Relaxed structures: Pb5SnSTeSe4

In Pb5SnSTeSe4, every Pb atom was replaced by Mg, Ge, Cd or Hg. Each began in the structure of Pb5SnSTeSe4, and the atoms and the lattice relaxed within its symmetry.

Pb5SnSTeSe4 (Cm), relaxed in PBEsol (GPAW):
{"group": "Cm", "cell": {"a": 18.782, "b": 4.313, "c": 8.623, "beta": 103.3}, "sites": [["Pb", "2a", 0.0002, 0, 0.4978], ["Pb", "2a", 0.1633, 0.5, 0.837], ["Pb", "2a", 0.164, 0.5, 0.3248], ["Pb", "2a", 0.3274, 0, 0.1751], ["Pb", "2a", 0.3321, 0, 0.6543], ["S", "2a", 0.1666, 0, 0.0852], ["Se", "2a", 0.0001, 0.5, 0.7563], ["Se", "2a", 0.0003, 0.5, 0.2447], ["Se", "2a", 0.166, 0, 0.5846], ["Se", "2a", 0.3336, 0.5, 0.4169], ["Sn", "2a", 0.0077, 0, 0.0033], ["Te", "2a", 0.3386, 0.5, 0.92]]}

Ge5SnSTeSe4 (Cm), relaxed in PBEsol (GPAW):
{"group": "Cm", "cell": {"a": 17.588, "b": 3.976, "c": 8.131, "beta": 104.29}, "sites": [["Ge", "2a", 0.004, 0, 0.4946], ["Ge", "2a", 0.1634, 0.5, 0.8132], ["Ge", "2a", 0.174, 0.5, 0.3108], ["Ge", "2a", 0.3353, 0, 0.1728], ["Ge", "2a", 0.3361, 0, 0.6478], ["S", "2a", 0.1736, 0, 0.1106], ["Se", "2a", 0.1604, 0, 0.5955], ["Se", "2a", 0.3281, 0.5, 0.4227], ["Se", "2a", 0.4909, 0, 0.7406], ["Se", "2a", 0.4954, 0, 0.268], ["Sn", "2a", 0.0115, 0, 0.0023], ["Te", "2a", 0.3273, 0.5, 0.9213]]}

Cd5SnSTeSe4 (Cm), held on the lattice of Pb5SnSTeSe4, relaxed in PBEsol (GPAW):
{"group": "Cm", "cell": {"a": 18.785, "b": 4.31, "c": 8.62, "beta": 103.3}, "sites": [["Cd", "2a", 0.0054, 0, 0.5361], ["Cd", "2a", 0.1975, 0.5, 0.4424], ["Cd", "2a", 0.2069, 0.5, 0.8883], ["Cd", "2a", 0.3218, 0, 0.2118], ["Cd", "2a", 0.3535, 0, 0.6681], ["S", "2a", 0.3311, 0.5, 0.8244], ["Se", "2a", 0.1499, 0, 0.5527], ["Se", "2a", 0.3328, 0.5, 0.4125], ["Se", "2a", 0.4593, 0, 0.2006], ["Se", "2a", 0.4968, 0, 0.7088], ["Sn", "2a", 0.471, 0.5, 0.995], ["Te", "2a", 0.1738, 0, 0.0593]]}
